Relaxed structures: ZrCuSn

One point defect at a time was put into ZrCuSn: Cu-on-Zr antisite; Sn-on-Zr antisite; Sn vacancy (6-fold site). The perfect cell has 27 atoms. Its lattice was held, and the atoms relaxed.

A neutral Cu-on-Zr antisite in ZrCuSn (P31m), 27-atom cell, relaxed in r2SCAN:
27
Lattice="3.2768 5.6756 4.5716 6.5537 0 -4.5716 -3.2768 5.6756 -4.5716" pbc="T T T"
Sn 3.264 5.676 -9.125
Cu 3.917 4.31 -6.866
Cu 1.762 5.676 -6.853
Cu 3.917 7.042 -6.866
Zr 4.958 2.741 -4.625
Zr 1.685 2.927 -4.573
Zr -0.115 5.676 -4.601
Sn 3.289 5.676 -4.604
Zr 1.685 8.424 -4.573
Zr 4.958 8.61 -4.625
Sn 6.474 3.924 -2.361
Sn 6.474 7.427 -2.361
Sn 3.231 1.902 -2.278
Cu 3.929 4.37 -2.298
Cu 1.811 5.676 -2.34
Cu 3.929 6.981 -2.298
Sn 3.231 9.449 -2.278
Sn -0.035 3.907 -2.218
Sn -0.035 7.445 -2.218
Cu 0.631 5.676 -0.02
Sn 3.389 5.676 0.021
Zr 6.461 5.676 0.03
Zr 1.696 2.966 0.058
Zr 1.696 8.385 0.058
Cu 3.951 4.324 2.324
Cu 1.82 5.676 2.308
Cu 3.951 7.027 2.324

A neutral Cu-on-Zr antisite in ZrCuSn (P31m), 27-atom cell, relaxed in PBEsol:
27
Lattice="3.2486 5.6268 4.5314 6.4973 0 -4.5314 -3.2486 5.6268 -4.5314" pbc="T T T"
Cu 3.88 4.26 -6.833
Cu 3.88 6.994 -6.833
Cu 1.749 5.627 -6.725
Zr 4.92 2.715 -4.587
Zr -0.172 5.627 -4.561
Sn 3.378 5.627 -4.564
Zr 4.92 8.539 -4.587
Zr 1.687 2.937 -4.53
Zr 1.687 8.317 -4.53
Cu 1.795 5.627 -2.406
Sn 3.207 1.881 -2.258
Sn 6.409 3.896 -2.34
Sn 6.409 7.357 -2.34
Sn 3.207 9.373 -2.258
Sn -0.032 3.875 -2.199
Cu 3.886 4.327 -2.243
Cu 3.886 6.927 -2.243
Sn -0.032 7.379 -2.199
Cu 0.573 5.627 -0.044
Sn 3.349 5.627 0.03
Zr 6.394 5.627 0.031
Sn 9.699 5.627 0.022
Zr 1.694 2.959 0.062
Zr 1.694 8.294 0.062
Cu 3.923 4.285 2.313
Cu 1.8 5.627 2.275
Cu 3.923 6.969 2.313

A neutral Sn-on-Zr antisite in ZrCuSn (P31m), 27-atom cell, relaxed in r2SCAN:
27
Lattice="3.2768 5.6756 4.5716 6.5537 0 -4.5716 -3.2768 5.6756 -4.5716" pbc="T T T"
Cu 3.955 4.361 -7.002
Cu 3.955 6.99 -7.002
Cu 1.793 5.676 -6.689
Sn 6.357 5.676 -4.694
Zr 5.013 2.907 -4.561
Zr -0.358 5.676 -4.641
Zr 5.013 8.445 -4.561
Zr 1.785 2.948 -4.542
Sn 3.285 5.676 -4.543
Zr 1.785 8.403 -4.542
Sn -0.094 3.718 -2.461
Sn -0.094 7.633 -2.461
Cu 1.697 5.676 -2.329
Sn 3.31 1.91 -2.241
Sn 6.571 3.814 -2.23
Cu 3.911 4.384 -2.196
Cu 3.911 6.967 -2.196
Sn 6.571 7.537 -2.23
Sn 3.31 9.441 -2.241
Cu 0.781 1.303 -2.08
Cu 0.781 10.049 -2.08
Zr 1.714 3.322 -0.108
Zr 1.714 8.029 -0.108
Sn 9.651 5.676 0.025
Sn 3.674 5.676 0.113
Zr 6.617 5.676 0.053
Cu 1.864 5.676 2.116

A neutral Sn-on-Zr antisite in ZrCuSn (P31m), 27-atom cell, relaxed in PBEsol:
27
Lattice="3.2486 5.6268 4.5314 6.4973 0 -4.5314 -3.2486 5.6268 -4.5314" pbc="T T T"
Cu 3.916 4.321 -6.946
Cu 3.916 6.933 -6.946
Cu 1.772 5.627 -6.615
Sn 6.307 5.627 -4.653
Zr -0.385 5.627 -4.596
Zr 1.778 2.94 -4.497
Zr 4.972 2.868 -4.521
Sn 3.28 5.627 -4.506
Zr 1.778 8.314 -4.497
Zr 4.972 8.386 -4.521
Sn -0.095 3.684 -2.438
Sn -0.095 7.57 -2.438
Cu 1.683 5.627 -2.335
Sn 3.285 1.893 -2.22
Sn 6.511 3.783 -2.21
Cu 3.886 4.347 -2.173
Cu 3.886 6.907 -2.173
Sn 6.511 7.471 -2.21
Sn 3.285 9.361 -2.22
Cu 0.777 1.292 -2.062
Cu 0.777 9.962 -2.062
Zr 1.708 3.297 -0.108
Zr 1.708 7.957 -0.108
Sn 9.548 5.627 0.022
Sn 3.64 5.627 0.116
Zr 6.548 5.627 0.054
Cu 1.844 5.627 2.097

A neutral Sn vacancy (6-fold site) in ZrCuSn (P31m), 27-atom cell, relaxed in r2SCAN:
{"group": "R3m", "cell": {"a": 11.351, "c": 13.715}, "sites": [["Cu", "9b", 0.0727, 0.1454, 0.8393], ["Cu", "9b", 0.0735, 0.147, 0.1576], ["Cu", "9b", 0.0763, 0.1526, 0.5027], ["Sn", "3a", 0, 0, 0.3315], ["Sn", "3a", 0, 0, 0.6674], ["Sn", "18c", 0.0014, 0.3375, 0.5002], ["Zr", "9b", 0.1793, 0.3586, 0.3342], ["Zr", "9b", 0.1808, 0.3616, 0.0019], ["Zr", "9b", 0.2215, 0.1107, 0.9978]]}

A neutral Sn vacancy (6-fold site) in ZrCuSn (P31m), 27-atom cell, relaxed in PBEsol:
{"group": "R3m", "cell": {"a": 11.254, "c": 13.594}, "sites": [["Cu", "9b", 0.0729, 0.1458, 0.8398], ["Cu", "9b", 0.0737, 0.1473, 0.1568], ["Cu", "9b", 0.0765, 0.153, 0.5036], ["Sn", "3a", 0, 0, 0.3314], ["Sn", "3a", 0, 0, 0.6682], ["Sn", "18c", 0.0012, 0.3376, 0.5], ["Zr", "9b", 0.1796, 0.3592, 0.3339], ["Zr", "9b", 0.1811, 0.3623, 0.0021], ["Zr", "9b", 0.2212, 0.4424, 0.664]]}
